MnGeF6 (P-1)

This crystal was built from MnSnF6 (R-3) by replacing Sn by Ge.

Structure relaxed by PBEsol in our DFT code. Also run on that structure: local-orbital PBEsol+U (SIESTA; U = 4 eV on Mn 3d). Relaxed separately: the hybrid HSE06 (our DFT code).

Computing times, on virtual CPUs of a shared AMD EPYC server
Method | k-points | One run
PBEsol (our DFT code) | 5×5×3 | 87 s on 1 CPU
PBEsol+U (SIESTA) | 5×5×3 | not given
r2SCAN (our DFT code) | 5×5×3 | 70 s on 1 CPU
HSEsol (our DFT code) | 3×3×2 | 1.9 min on 2 CPUs
HSE06 (our DFT code) | 3×3×2 | 76 s on 2 CPUs
PBEsol+DMFT (w2dynamics) | 8×8×8 | not given
One run is the wall time to compute the 16-atom cell from scratch, at fixed geometry with those k-points, plus any analysis of its bands, orbitals and charges, which differs between methods. Semilocal runs correct the energies, forces and stresses of HSEsol (our DFT code) and HSE06 (our DFT code) for a coarse k-mesh, and a single run's time leaves them out. DMFT's k-points and times are for primitive cells, which can have fewer atoms, and one run covers its bands and all the iterations of its loop.

To within 0.02 Å, the relaxed crystal has the higher symmetry R-3. In a test of crystals so near a higher symmetry, about one in twenty had stopped over 1 meV per atom short of its minimum. The formation energy's elemental references include antiferromagnetic fcc Mn. The HSE06 k-mesh is coarse, which can put its gap about 0.05 eV off. Bulk MnGeF6 was computed with one antiparallel order, which can lower its symmetry. At its relaxed geometry under PBEsol, the parallel order ends within 15 meV per magnetic atom, so the true order is left open.

Band gap (eV): PBEsol gives 2.01, HSE06 gives 5.17, PBEsol+U gives 3.43
Formation energy (eV/atom): PBEsol gives −2.414, HSE06 gives −2.741
Volume per atom (Å³): PBEsol gives 13.27, HSE06 gives 13.88
Bulk modulus (GPa): PBEsol gives 19, HSE06 gives 19

In PBEsol the gap is direct; the valence edge is mainly Mn d. TASK in the program GPAW has no result, as it didn't converge within the allowed steps. Dynamical mean-field theory (PBEsol+DMFT in w2dynamics; U = 6.8 eV and J = 0.76 eV on Mn d; a static U of 12 eV on F p) describes the paramagnet at 600 K. Such results depend on U and J, and a gap is typically 0.6 eV off. The paramagnet is an insulator, whose states are 85% Mn d just below the gap and 0% just above. It has a gap of about 4.9 eV and unscreened d moments of up to 4.9 μB.

At 0 K, PBEsol finds no imaginary vibration at the zone centre.

The crystal is triclinic (P-1). Its 16-atom cell in extended XYZ format, in Å:
16
Lattice="2.6081 -4.5151 -0.0008 -2.6055 -1.5043 -4.5115 5.2138 3.0079 -4.5128" pbc="T T T"
F 2.074 0.121 -3.307
F 3.142 -3.132 -5.718
F 4.281 -1.856 -3.303
F 0.936 -1.156 -5.722
F 4.072 1.739 -3.305
F 1.145 -4.75 -5.72
F 4.682 -1.385 -7.82
F 0.534 -1.627 -1.205
F -0.933 -1.854 -3.301
F 6.15 -1.157 -5.724
F 1.466 -2.775 -3.305
F 3.75 -0.236 -5.72
Mn 0 0 0
Mn 2.608 -1.506 -4.513
Ge 2.607 1.504 -2.256
Ge 0.001 -3.01 -2.256